Crystal record: HfTiSe4 (Cm)

This crystal was modelled from HfTiSe4 (C2/m; itself made from HfSe2 by substitution) by rearranging the Ti and Hf atoms into a pattern of space group Cm.

r2SCAN+D3(BJ): meta-GGA DFT (our DFT code), gave the structure
HSE06+D3(BJ): hybrid DFT (our DFT code), at the r2SCAN+D3(BJ) geometry
rVV10: plane-wave DFT (our DFT code), relaxed for itself

Computing times, on virtual CPUs of a shared AMD EPYC server
Method | k-points | One run
r2SCAN+D3(BJ) (our DFT code) | 5×5×3 | 4.7 min on 8 CPUs
r2SCAN+D3(BJ) (GPAW) | 5×5×3 | not given
rVV10 (our DFT code) | 5×5×3 | 3.3 min on 6 CPUs
r2SCAN (our DFT code) | 5×5×3 | 3.6 min on 4 CPUs
HSE06+D3(BJ) (our DFT code) | 5×5×3 | 5.8 min on 16 CPUs
HSEsol (our DFT code) | 5×5×3 | 5.1 min on 16 CPUs
PBEsol+DMFT (w2dynamics) | 6×6×6 | not given
One run is the wall time to compute the 24-atom cell from scratch, at fixed geometry with those k-points, plus any analysis of its bands, orbitals and charges, which differs between methods. DMFT's k-points and times are for primitive cells, which can have fewer atoms, and one run covers its bands and all the iterations of its loop.

The density of states is a broadened average over interpolated bands, and can be 20% or more from the value at the Fermi level itself.

Monoclinic, Cm (No. 8), with a = 12.657 Å, b = 7.310 Å, c = 13.773 Å, β = 117.3°
Ti 4b (0.1236, 0.255, 0.7506), 2a (0.3664, 0, 0.7466), 2a (0.6228, 0, 0.2495)
Hf 4b (0.3740, 0.251, 0.2495), 2a (0.8766, 0, 0.7499), 2a (0.1243, 0, 0.2484)
Se 2a (0.8509, 0, 0.3770), 4b (0.1072, 0.257, 0.3765), 4b (0.3987, 0.244, 0.6258), 2a (0.6407, 0, 0.6261), 2a (0.3556, 0, 0.3792), 2a (0.1473, 0, 0.6277), 2a (0.1075, 0, 0.8738), 4b (0.3507, 0.241, 0.8729), 4b (0.1420, 0.257, 0.1218), 2a (0.8919, 0, 0.1185), 2a (0.6027, 0, 0.8703), 2a (0.3999, 0, 0.1227)

Band gap (eV): r2SCAN+D3(BJ) gives 0.15, HSE06+D3(BJ) gives 0.53, rVV10 gives 0.00
Formation energy (eV/atom): r2SCAN+D3(BJ) gives −1.410, rVV10 gives −1.165
Volume per atom (Å³): r2SCAN+D3(BJ) gives 23.58, rVV10 gives 24.20
Density of states within 0.4 eV of E_F (states/eV per atom): rVV10 gives 0.27

The r2SCAN+D3(BJ) gap is so narrow that the bands may be crossed or inverted. Dynamical mean-field theory (PBEsol+DMFT in w2dynamics; U = 3.7 eV and J = 0.57 eV on Ti d; a static U of 3 eV on Se p) describes the paramagnet at 600 K. Such results depend on U and J, and some true Mott insulators stay metals. The paramagnet is a semimetal, or has a gap too narrow to survive at this temperature. It has no large unscreened d moment.